Relaxed structures: CdSnO3

In CdSnO3, one Cd atom in 6 was replaced by Ga or Ag. All runs used one cell of 30 atoms, in which the atoms and the lattice relaxed.

Ga substituting for Cd in CdSnO3 (R32), 1 in 6, relaxed in r2SCAN (VASP):
30
Lattice="2.765 4.789 0 2.765 -4.789 0 0 0 -14.4789" pbc="T T T"
O 4.028 0.015 -14.449
O 0.764 1.293 -14.449
O 3.503 3.481 -14.449
Cd 2.765 -1.596 -13.667
Sn 0 0 -12.946
O 1.862 -3.166 -12.001
O 4.576 -1.593 -12.001
O 1.857 -0.03 -12.001
Sn 2.765 1.596 -11.16
Cd 2.765 -1.596 -10.359
O 3.74 0.332 -9.576
O 1.183 1.384 -9.576
O 3.372 3.073 -9.576
Ga 0 0 -8.758
Sn 2.765 1.596 -8.13
O 1.953 -3.28 -7.382
O 4.63 -1.458 -7.382
O 1.713 -0.051 -7.382
Sn 2.765 -1.596 -6.403
Cd 0 0 -5.519
O 3.571 -2.862 -4.922
O 1.266 -1.662 -4.922
O 3.458 -0.265 -4.922
Cd 2.765 1.596 -3.962
Sn 2.765 -1.596 -3.382
O 1.866 -3.2 -2.447
O 4.603 -1.573 -2.447
O 1.826 -0.017 -2.447
Sn 0 0 -1.477
Cd 2.765 1.596 -0.81

Ag substituting for Cd in CdSnO3 (R32), 1 in 6, spin-polarized, relaxed in r2SCAN (VASP):
30
Lattice="2.7905 4.8333 0 2.7905 -4.8333 0 0 0 -14.4366" pbc="T T T"
O 4.071 0.004 -14.433
O 0.759 1.306 -14.433
O 3.542 3.523 -14.433
Cd 2.791 -1.611 -13.664
Sn 0 0 -12.936
O 1.859 0.003 -12.033
O 4.649 1.608 -12.033
O 1.864 3.222 -12.033
Sn 2.791 1.611 -11.143
Cd 2.791 -1.611 -10.399
O 3.554 0.31 -9.631
O 1.282 1.601 -9.631
O 3.536 2.922 -9.631
Ag 0 0 -8.808
Sn 2.791 1.611 -8.128
O 1.897 0.003 -7.213
O 4.63 1.641 -7.213
O 1.845 3.19 -7.213
Sn 2.791 -1.611 -6.298
Cd 0 0 -5.643
O 3.539 -2.927 -4.808
O 1.276 -1.601 -4.808
O 3.556 -0.305 -4.808
Cd 2.791 1.611 -4.037
Sn 2.791 -1.611 -3.312
O 1.872 -3.22 -2.401
O 4.643 -1.602 -2.401
O 1.856 -0.011 -2.401
Sn 0 0 -1.495
Cd 2.791 1.611 -0.79

Ag substituting for Cd in CdSnO3 (R32), 1 in 6, spin-polarized, relaxed in PBEsol (VASP):
30
Lattice="2.787 4.8273 0 2.787 -4.8273 0 0 0 -14.4263" pbc="T T T"
O 4.059 0.004 -14.422
O 0.761 1.31 -14.422
O 3.541 3.513 -14.422
Cd 2.787 -1.609 -13.655
Sn 0 0 -12.92
O 1.866 -3.202 -12.024
O 4.627 -1.61 -12.024
O 1.868 -0.015 -12.024
Sn 2.787 1.609 -11.138
Cd 2.787 -1.609 -10.388
O 3.566 0.305 -9.623
O 1.268 1.586 -9.623
O 3.527 2.936 -9.623
Ag 0 0 -8.777
Sn 2.787 1.609 -8.123
O 1.867 0.002 -7.214
O 4.639 1.615 -7.214
O 1.856 3.21 -7.214
Sn 2.787 -1.609 -6.304
Cd 0 0 -5.621
O 3.542 -2.926 -4.811
O 1.269 -1.605 -4.811
O 3.55 -0.297 -4.811
Cd 2.787 1.609 -4.028
Sn 2.787 -1.609 -3.308
O 1.862 0.005 -2.403
O 4.638 1.61 -2.403
O 1.861 3.212 -2.403
Sn 0 0 -1.497
Cd 2.787 1.609 -0.784
